Crystal record: MgTl2ZnF6 (P4/mmm)

The starting structure is a calculated one, made by putting other elements into a structure from the Materials Project or the Crystallography Open Database and relaxing it with the learned potential PET-OMat.

How was it computed?
Structure relaxed by HSE06 in our DFT code. Relaxed separately: the machine-learned potential PET-MAD-S 1.6 and PBEsol (our DFT code).

Computing times, on virtual CPUs of a shared AMD EPYC server
Method | k-points | One run
HSE06 (our DFT code) | 5×5×7 | 59 s on 4 CPUs
HSE06 (VASP) | 2×2×3 | not given
PBEsol (our DFT code) | 5×5×7 | 21 s on 1 CPU
r2SCAN (our DFT code) | 5×5×7 | 28 s on 1 CPU
MN15-L (VASP) | 5×5×7 | not given
r2SCAN+SOC (our DFT code) | 5×5×7 | 52 s on 1 CPU
DD-PBE0 (VASP) | 3×3×4 | not given
PET-MAD-S 1.6 | n/a | under 1 s on 1 CPU
One run is the wall time to compute the 10-atom cell from scratch, at fixed geometry with those k-points, plus any analysis of its bands, orbitals and charges, which differs between methods. One run of DD-PBE0 (VASP) leaves out the run for its permittivity. Semilocal runs correct the energies, forces and stresses of HSE06 (VASP) for a coarse k-mesh, and a single run's time leaves them out.

Where are the atoms?
The crystal is tetragonal (P4/mmm). Its primitive cell in POSCAR format:
MgTl2ZnF6
1.0
5.8487 0 0
0 5.8487 0
0 0 4.1336
F Mg Zn Tl
6 1 1 2
Direct
0 0 0.5
0.5 0.5 0.5
0.247 0.247 0
0.753 0.753 0
0.753 0.247 0
0.247 0.753 0
0 0 0
0.5 0.5 0
0 0.5 0.5
0.5 0 0.5

Mg has 6 F at 2.04 to 2.07 Å; Zn has 6 F at 2.07 to 2.09 Å.

What does the calculation predict?
Formation energy (eV/atom): HSE06 gives −2.560, PET-MAD-S 1.6 gives −2.737, PBEsol gives −2.438
Mean static permittivity: PBEsol gives 18.6
Bulk modulus (GPa): PET-MAD-S 1.6 gives 79, PBEsol gives 80
Long-wavelength refractive index: PBEsol gives 1.84
Shear modulus (GPa): PET-MAD-S 1.6 gives 37, PBEsol gives 35

What is known of its stability?
At 0 K, PBEsol finds no imaginary vibration at the zone centre.